Relaxed structures: LaZnHfAs3

One point defect at a time was put into LaZnHfAs3: As-on-Zn antisite; La vacancy. The perfect cell has 24 atoms. Its lattice was held, and the atoms relaxed.

A neutral As-on-Zn antisite in LaZnHfAs3 (P21/m), 24-atom cell, relaxed in r2SCAN:
24
Lattice="0 -7.9435 0 8.0735 0 0.009 -2.3634 3.9718 8.6145" pbc="T T T"
As 6.968 -6.939 1.174
As 6.968 -2.99 1.174
Hf 5.048 -4.965 1.308
Hf 5.073 -0.993 1.261
As 3.229 -6.986 1.408
As 3.229 -2.943 1.408
La 1.128 -4.965 2.044
La 1.038 -0.993 2.05
Zn 6.197 -3.023 3.504
Zn 6.197 1.037 3.504
As 4.689 -4.965 4.022
As 4.956 -0.993 4.13
As 0.932 -2.858 4.583
As 0.932 0.872 4.583
As -0.454 -4.965 5.014
Zn -0.708 -0.993 5.082
La 4.622 -2.968 6.576
La 4.622 0.982 6.576
As 2.493 2.979 7.232
As 2.498 -0.993 7.252
Hf 0.674 -2.945 7.352
Hf 0.674 0.959 7.352
As -1.243 2.979 7.394
As -1.24 -0.993 7.499

A neutral As-on-Zn antisite in LaZnHfAs3 (P21/m), 24-atom cell, relaxed in PBEsol:
24
Lattice="0 -7.87 0 7.8882 0 -0.0158 -2.3354 3.935 8.5153" pbc="T T T"
As 6.86 -6.878 1.067
As 6.86 -2.96 1.067
Hf 4.961 -4.919 1.222
Hf 4.983 -0.984 1.2
As 3.165 -6.911 1.427
As 3.165 -2.927 1.427
La 1.092 -4.919 2.072
La 1.028 -0.984 2.068
Zn 6.124 -2.967 3.409
Zn 6.124 0.999 3.409
As 4.613 -4.919 3.928
As 4.778 -0.984 4.01
As 0.924 -2.834 4.532
As 0.924 0.866 4.532
As -0.506 -4.919 5.057
Zn -0.707 -0.984 5.054
La 4.479 -2.943 6.42
La 4.479 0.976 6.42
As 2.385 -0.984 7.087
As 2.389 2.951 7.082
Hf 0.583 -2.936 7.294
Hf 0.583 0.969 7.294
As -1.308 -0.984 7.447
As -1.344 2.951 7.467

A neutral La vacancy in LaZnHfAs3 (P21/m), 24-atom cell, relaxed in r2SCAN:
23
Lattice="0 -7.9435 0 8.0735 0 0.009 -2.3634 3.9718 8.6145" pbc="T T T"
As 6.868 -6.962 1.106
As 6.868 -2.967 1.106
Hf 5.041 -4.965 1.325
Hf 5.013 -0.993 1.297
As 3.185 -6.903 1.401
As 3.185 -3.026 1.401
La 1.016 -0.993 2.05
Zn 6.457 -2.985 3.518
Zn 6.457 0.999 3.518
As 5.025 -4.965 4.09
As 4.984 -0.993 4.093
As 0.778 -2.924 4.542
As 0.778 0.938 4.542
Zn -0.549 -4.965 5.017
Zn -0.665 -0.993 5.175
La 4.662 -2.971 6.556
La 4.662 0.985 6.556
As 2.461 -0.993 7.204
As 2.466 2.979 7.217
Hf 0.615 -2.973 7.315
Hf 0.615 0.987 7.315
As -1.233 2.979 7.456
As -1.236 -0.993 7.574

A neutral La vacancy in LaZnHfAs3 (P21/m), 24-atom cell, relaxed in PBEsol:
23
Lattice="0 -7.87 0 7.8882 0 -0.0158 -2.3354 3.935 8.5153" pbc="T T T"
As 6.773 -6.893 1.036
As 6.773 -2.945 1.036
Hf 4.916 -0.984 1.245
Hf 4.959 -4.919 1.253
As 3.1 -6.818 1.414
As 3.1 -3.02 1.414
La 1.001 -0.984 2.066
Zn 6.288 -2.955 3.433
Zn 6.288 0.988 3.433
As 4.841 -4.919 3.995
As 4.795 -0.984 3.997
As 0.792 -2.901 4.501
As 0.792 0.934 4.501
Zn -0.566 -4.919 4.997
Zn -0.667 -0.984 5.143
La 4.533 -2.941 6.423
La 4.533 0.974 6.423
As 2.377 -0.984 7.066
As 2.393 2.951 7.09
Hf 0.564 -2.953 7.25
Hf 0.564 0.986 7.25
As -1.279 2.951 7.414
As -1.274 -0.984 7.537
